Relaxed structures: ScTaO4

In ScTaO4, one O atom in 16 (next to 2 Sc and 1 Ta) was replaced by H, As or Br. All runs used one cell of 24 atoms, in which the atoms and the lattice relaxed.

ScTaO4 (P2/c), relaxed in HSE06:
{"group": "P2/c", "cell": {"a": 4.801, "b": 5.686, "c": 5.109, "beta": 91.44}, "sites": [["O", "4g", 0.2165, 0.3927, 0.4348], ["O", "4g", 0.2648, 0.1172, 0.9049], ["Sc", "2f", 0.5, 0.1755, 0.25], ["Ta", "2e", 0, 0.3235, 0.75]]}

ScTaO4 (P2/c), relaxed in CAM-B3LYP:
{"group": "P2/c", "cell": {"a": 4.796, "b": 5.702, "c": 5.122, "beta": 91.35}, "sites": [["O", "4g", 0.2163, 0.3917, 0.4339], ["O", "4g", 0.2647, 0.1183, 0.9046], ["Sc", "2f", 0.5, 0.1741, 0.25], ["Ta", "2e", 0, 0.3241, 0.75]]}

H substituting for O (next to 2 Sc and 1 Ta) in ScTaO4 (P2/c), 1 in 16, spin-polarized, relaxed in HSE06:
24
Lattice="-4.6427 0.0012 -5.1171 4.9354 0.0058 -5.1561 -4.7915 -5.668 0.0235" pbc="T T T"
Ta -2.142 -3.787 -8.945
Sc 0.217 -1.048 -8.918
O -5.645 -5.01 -8.199
O -1.135 -2.231 -7.991
O -3.272 -3.39 -7.295
O 1.348 -0.686 -7.224
Sc -4.598 -4.678 -6.401
Ta -2.266 -1.831 -6.385
O -0.976 -0.667 -5.616
O 3.861 -0.643 -5.623
O -5.968 -3.436 -5.518
O -1.204 -3.444 -5.453
O 1.486 -2.256 -4.818
O -3.288 -2.182 -4.751
H -8.334 -4.989 -4.648
O -3.519 -5.007 -4.626
Sc 0.112 -0.998 -3.876
Ta -2.272 -3.834 -3.837
O -5.83 -5.026 -3.057
O -1.267 -2.217 -2.905
O -3.373 -3.447 -2.242
O 1.177 -0.616 -2.065
Sc -4.799 -4.643 -1.336
Ta -2.299 -1.865 -1.265

H substituting for O (next to 2 Sc and 1 Ta) in ScTaO4 (P2/c), 1 in 16, spin-polarized, relaxed in PBEsol:
24
Lattice="-4.6409 0.0221 -5.076 4.948 0.0057 -5.1278 -4.7845 -5.6409 0.0417" pbc="T T T"
Ta -2.124 -3.774 -8.884
Sc 0.241 -1.033 -8.866
O -5.635 -4.99 -8.115
O -1.115 -2.232 -7.936
O -3.267 -3.363 -7.293
O 1.366 -0.642 -7.175
Sc -4.589 -4.619 -6.337
Ta -2.247 -1.794 -6.338
O -0.966 -0.625 -5.577
O 3.889 -0.622 -5.581
O -5.96 -3.401 -5.41
O -1.189 -3.41 -5.411
O 1.489 -2.243 -4.792
O -3.289 -2.172 -4.725
H -8.35 -4.964 -4.571
O -3.506 -4.991 -4.59
Ta -2.254 -3.819 -3.795
Sc 0.129 -0.999 -3.84
O -5.823 -5.018 -3.026
O -1.243 -2.214 -2.865
O -3.366 -3.413 -2.211
O 1.186 -0.599 -2.054
Sc -4.792 -4.598 -1.305
Ta -2.312 -1.825 -1.25

H substituting for O (next to 2 Sc and 1 Ta) in ScTaO4 (P2/c), 1 in 16, spin-polarized, relaxed in r2SCAN:
24
Lattice="-4.6482 0.0131 -5.1021 4.9557 0.0082 -5.154 -4.7988 -5.6611 0.038" pbc="T T T"
Ta -2.138 -3.793 -8.93
Sc 0.236 -1.046 -8.905
O -5.653 -5.005 -8.162
O -1.123 -2.233 -7.974
O -3.276 -3.375 -7.307
O 1.366 -0.665 -7.208
Sc -4.599 -4.647 -6.373
Ta -2.259 -1.811 -6.373
O -0.976 -0.642 -5.604
O 3.884 -0.624 -5.614
O -5.965 -3.411 -5.467
O -1.194 -3.427 -5.435
O 1.492 -2.254 -4.817
O -3.293 -2.179 -4.748
H -8.359 -4.981 -4.606
O -3.512 -5.008 -4.612
Sc 0.123 -1.006 -3.866
Ta -2.265 -3.834 -3.821
O -5.834 -5.023 -3.044
O -1.257 -2.214 -2.887
O -3.376 -3.432 -2.234
O 1.187 -0.606 -2.064
Sc -4.8 -4.618 -1.315
Ta -2.304 -1.846 -1.254

H substituting for O (next to 2 Sc and 1 Ta) in ScTaO4 (P2/c), 1 in 16, spin-polarized, relaxed in CAM-B3LYP:
24
Lattice="-4.6425 -0.0057 -5.1446 4.9234 0.0065 -5.173 -4.79 -5.6894 0.0147" pbc="T T T"
Ta -2.15 -3.795 -8.989
Sc 0.206 -1.049 -8.955
O -5.65 -5.028 -8.246
O -1.142 -2.231 -8.029
O -3.275 -3.415 -7.318
O 1.337 -0.696 -7.257
Sc -4.604 -4.711 -6.437
Ta -2.27 -1.85 -6.416
O -5.972 -3.458 -5.57
O -0.983 -0.681 -5.642
O 3.846 -0.655 -5.645
O -1.21 -3.467 -5.482
O 1.482 -2.255 -4.833
O -3.291 -2.19 -4.771
H -8.325 -5 -4.69
O -3.524 -5.023 -4.65
Ta -2.281 -3.848 -3.858
Sc 0.103 -0.993 -3.892
O -5.832 -5.042 -3.075
O -1.273 -2.221 -2.926
O -3.376 -3.47 -2.255
O 1.173 -0.629 -2.071
Sc -4.802 -4.677 -1.352
Ta -2.296 -1.878 -1.276

As substituting for O (next to 2 Sc and 1 Ta) in ScTaO4 (P2/c), 1 in 16, spin-polarized, relaxed in HSE06:
24
Lattice="-4.8929 -0.4608 -4.9956 5.2717 0.6795 -5.1017 -5.774 -6.6169 0.1649" pbc="T T T"
As -4.27 -5.627 -9.365
Ta -2.519 -3.99 -8.759
Sc 0.03 -1.13 -8.529
O -6.706 -5.963 -7.82
O -1.351 -2.626 -7.668
O -3.767 -3.503 -7.226
O 1.296 -0.392 -6.965
Sc -5.16 -5.026 -6.578
Ta -2.562 -2.049 -6.099
O -1.693 -3.864 -5.385
O -6.775 -4.47 -5.3
O 3.781 -0.59 -5.297
O -1.246 -1.152 -5.202
O -4.158 -5.247 -4.741
O 1.383 -2.004 -4.663
O -3.698 -2.558 -4.607
Ta -2.873 -4.311 -3.875
Sc -0.145 -1.358 -3.444
O -6.701 -6.034 -2.888
O -1.541 -2.731 -2.651
O -3.967 -3.747 -2.298
O 1.277 -0.393 -2.174
Sc -5.396 -5.077 -1.641
Ta -2.707 -2.257 -1.116

As substituting for O (next to 2 Sc and 1 Ta) in ScTaO4 (P2/c), 1 in 16, spin-polarized, relaxed in PBEsol:
24
Lattice="-4.8859 -0.481 -4.956 5.2851 0.6888 -5.0801 -5.8016 -6.574 0.1683" pbc="T T T"
As -4.326 -5.608 -9.312
Ta -2.561 -3.998 -8.71
Sc 0.063 -1.174 -8.439
O -6.74 -5.981 -7.727
O -1.354 -2.625 -7.628
O -3.782 -3.459 -7.17
O 1.351 -0.354 -6.956
Sc -5.186 -4.982 -6.555
Ta -2.543 -2.009 -6.062
O -6.8 -4.494 -5.259
O -1.681 -3.851 -5.347
O 3.824 -0.571 -5.253
O -1.201 -1.132 -5.165
O -4.19 -5.215 -4.721
O -3.676 -2.525 -4.575
O 1.379 -1.957 -4.649
Ta -2.879 -4.3 -3.85
Sc -0.135 -1.363 -3.401
O -6.766 -6.045 -2.823
O -1.533 -2.758 -2.635
O -4.001 -3.688 -2.296
O 1.308 -0.34 -2.209
Sc -5.425 -5.038 -1.655
Ta -2.692 -2.241 -1.096

As substituting for O (next to 2 Sc and 1 Ta) in ScTaO4 (P2/c), 1 in 16, spin-polarized, relaxed in r2SCAN:
24
Lattice="-4.9072 -0.4724 -4.9944 5.2839 0.6548 -5.0935 -5.7846 -6.5817 0.1401" pbc="T T T"
As -4.303 -5.628 -9.391
Ta -2.549 -4.019 -8.766
Sc 0.045 -1.176 -8.51
O -6.738 -5.98 -7.812
O -1.356 -2.644 -7.677
O -3.78 -3.507 -7.228
O 1.321 -0.397 -6.969
Sc -5.188 -5.018 -6.587
Ta -2.554 -2.044 -6.11
O -1.701 -3.873 -5.389
O -6.793 -4.47 -5.308
O 3.813 -0.587 -5.294
O -1.225 -1.147 -5.219
O -4.19 -5.257 -4.735
O 1.395 -1.996 -4.67
O -3.699 -2.554 -4.623
Ta -2.888 -4.321 -3.881
Sc -0.137 -1.363 -3.448
O -6.746 -6.037 -2.887
O -1.538 -2.737 -2.662
O -3.985 -3.716 -2.315
O 1.298 -0.381 -2.196
Sc -5.42 -5.051 -1.672
Ta -2.692 -2.234 -1.121

As substituting for O (next to 2 Sc and 1 Ta) in ScTaO4 (P2/c), 1 in 16, spin-polarized, relaxed in CAM-B3LYP:
24
Lattice="-4.8706 -0.3119 -5.1076 5.1027 0.5807 -5.0853 -5.505 -6.5938 0.126" pbc="T T T"
Ta -2.457 -3.914 -8.866
Sc -0.108 -1.013 -8.679
O -6.44 -5.74 -7.987
O -1.391 -2.511 -7.779
O -3.641 -3.639 -7.237
O 1.147 -0.47 -6.965
Sc -4.952 -5.084 -6.52
Ta -2.645 -2.036 -6.209
O -6.546 -4.252 -5.434
O -1.602 -3.792 -5.42
O -1.325 -1.051 -5.38
O 3.634 -0.62 -5.316
O -3.965 -5.303 -4.695
O -3.714 -2.59 -4.664
O 1.326 -2.127 -4.649
As -9.179 -6.222 -4.452
Ta -2.721 -4.257 -3.874
Sc -0.238 -1.214 -3.645
O -6.409 -5.855 -3.066
O -1.555 -2.536 -2.784
O -3.767 -3.81 -2.239
O 1.127 -0.56 -2.149
Sc -5.212 -5.076 -1.62
Ta -2.642 -2.227 -1.175

Br substituting for O (next to 2 Sc and 1 Ta) in ScTaO4 (P2/c), 1 in 16, spin-polarized, relaxed in HSE06:
24
Lattice="-4.7621 -0.1705 -5.2952 4.9579 0.0545 -5.238 -4.9951 -5.8726 -0.0981" pbc="T T T"
Ta -2.124 -3.606 -9.166
Sc -0.02 -1.285 -9.058
O -5.993 -5.391 -8.485
O -1.15 -2.467 -7.884
O -3.352 -3.594 -7.54
O 1.231 -0.803 -7.408
Sc -4.775 -4.956 -6.743
Ta -2.468 -1.943 -6.422
O 3.768 -0.65 -5.872
O -6.16 -3.695 -5.84
O -1.043 -0.862 -5.77
O -1.443 -3.632 -5.576
Br -8.458 -5.448 -4.997
O -3.74 -5.223 -4.877
O -3.545 -2.449 -4.885
O 1.522 -2.181 -4.911
Ta -2.535 -4.085 -3.993
Sc 0.027 -1.038 -3.992
O -6.02 -5.188 -3.386
O -1.395 -2.329 -3.081
O -3.55 -3.629 -2.393
O 1.15 -0.722 -2.215
Sc -5.195 -4.733 -1.653
Ta -2.322 -1.953 -1.43

Br substituting for O (next to 2 Sc and 1 Ta) in ScTaO4 (P2/c), 1 in 16, spin-polarized, relaxed in PBEsol:
24
Lattice="-4.7567 -0.1602 -5.2676 4.958 0.0518 -5.2158 -4.9854 -5.8335 -0.0911" pbc="T T T"
Ta -2.103 -3.565 -9.117
Sc -0.036 -1.263 -9.048
O -5.983 -5.363 -8.429
O -1.11 -2.476 -7.82
O -3.346 -3.571 -7.518
O 1.238 -0.787 -7.387
Sc -4.772 -4.925 -6.702
Ta -2.46 -1.914 -6.381
O -6.142 -3.668 -5.78
O 3.78 -0.622 -5.842
O -1.023 -0.83 -5.748
O -1.432 -3.6 -5.535
Br -8.441 -5.404 -4.972
O -3.737 -5.204 -4.856
O -3.549 -2.436 -4.858
O 1.51 -2.175 -4.9
Ta -2.533 -4.064 -3.961
Sc 0.028 -1.042 -3.969
O -6.016 -5.163 -3.375
O -1.386 -2.324 -3.067
O -3.532 -3.602 -2.349
O 1.153 -0.708 -2.219
Sc -5.194 -4.671 -1.642
Ta -2.327 -1.925 -1.421

Br substituting for O (next to 2 Sc and 1 Ta) in ScTaO4 (P2/c), 1 in 16, spin-polarized, relaxed in r2SCAN:
24
Lattice="-4.7681 -0.1695 -5.2953 4.9704 0.0497 -5.2435 -5.0013 -5.8652 -0.0975" pbc="T T T"
Ta -2.104 -3.593 -9.172
Sc -0.031 -1.291 -9.086
O -6.011 -5.402 -8.481
O -1.126 -2.495 -7.863
O -3.354 -3.597 -7.561
O 1.238 -0.805 -7.417
Sc -4.783 -4.954 -6.749
Ta -2.465 -1.939 -6.42
O 3.78 -0.639 -5.882
O -6.162 -3.693 -5.829
O -1.039 -0.852 -5.773
O -1.439 -3.629 -5.565
Br -8.478 -5.429 -4.988
O -3.744 -5.228 -4.886
O -3.554 -2.452 -4.893
O 1.528 -2.179 -4.919
Ta -2.542 -4.092 -3.991
Sc 0.031 -1.047 -3.991
O -6.023 -5.184 -3.394
O -1.39 -2.331 -3.081
O -3.548 -3.624 -2.386
O 1.162 -0.719 -2.221
Sc -5.206 -4.705 -1.652
Ta -2.328 -1.94 -1.435

Br substituting for O (next to 2 Sc and 1 Ta) in ScTaO4 (P2/c), 1 in 16, spin-polarized, relaxed in CAM-B3LYP:
24
Lattice="-4.779 -0.1899 -5.3251 4.9464 0.0659 -5.2416 -5.0154 -5.9261 -0.1162" pbc="T T T"
Ta -2.211 -3.68 -9.2
Sc 0.002 -1.287 -9.03
O -6.021 -5.432 -8.532
O -1.219 -2.455 -7.978
O -3.403 -3.631 -7.536
O 1.214 -0.807 -7.421
Sc -4.804 -4.996 -6.77
Ta -2.487 -1.973 -6.465
O -6.178 -3.726 -5.882
O 3.749 -0.661 -5.876
O -1.066 -0.893 -5.795
O -1.466 -3.673 -5.63
Br -8.498 -5.519 -5.056
O -3.765 -5.263 -4.896
O -3.553 -2.467 -4.902
O 1.503 -2.191 -4.919
Ta -2.552 -4.119 -4.027
Sc 0.008 -1.041 -4.013
O -6.061 -5.252 -3.405
O -1.407 -2.341 -3.098
O -3.579 -3.668 -2.431
O 1.129 -0.73 -2.212
Sc -5.201 -4.819 -1.69
Ta -2.311 -1.978 -1.431
